Relaxed structures: SbAsI6

Sheets with different numbers of (0001) layers were taken from layered SbAsI6, stacked as in the bulk. Each sheet stands free in vacuum, and its atoms and in-plane lattice relaxed.

SbAsI6 (R3), relaxed in r2SCAN+D3(BJ) (VASP):
{"group": "R3", "cell": {"a": 7.319, "c": 20.484}, "sites": [["As", "3a", 0, 0, 0.8262], ["I", "9b", 0.0086, 0.6845, 0.9176], ["I", "9b", 0.0233, 0.349, 0.4164], ["Sb", "3a", 0, 0, 0.1717]]}

A sheet of SbAsI6 (R3), 1 layer, relaxed in r2SCAN+D3(BJ) (VASP):
8
Lattice="7.3198 0 0 -3.6599 6.3391 0 0 0 16.4324" pbc="T T F"
I 5.01 0.021 6.503
I 1.173 1.989 6.503
I 4.796 4.328 6.503
As 0 0 8.221
Sb 3.66 2.113 8.221
I 2.31 0.021 9.939
I 6.146 1.989 9.939
I 2.524 4.328 9.939

A sheet of SbAsI6 (R3), 2 layers, relaxed in r2SCAN+D3(BJ) (VASP):
16
Lattice="7.3228 0 0 -3.6614 6.3417 0 0 0 23.1505" pbc="T T F"
I 4.983 0.058 6.414
I 1.221 1.997 6.414
I 4.781 4.286 6.414
Sb 3.661 2.114 8.019
As 0 0 8.308
I -1.109 2.009 9.865
I 2.476 4.376 9.865
I -1.367 6.298 9.865
I 4.781 0.068 13.285
I 1.33 2.167 13.285
I 4.873 4.107 13.285
Sb 0 4.228 14.911
As 3.661 2.114 15.151
I 2.488 0.137 16.731
I 5.96 2.086 16.731
I 2.536 4.118 16.731
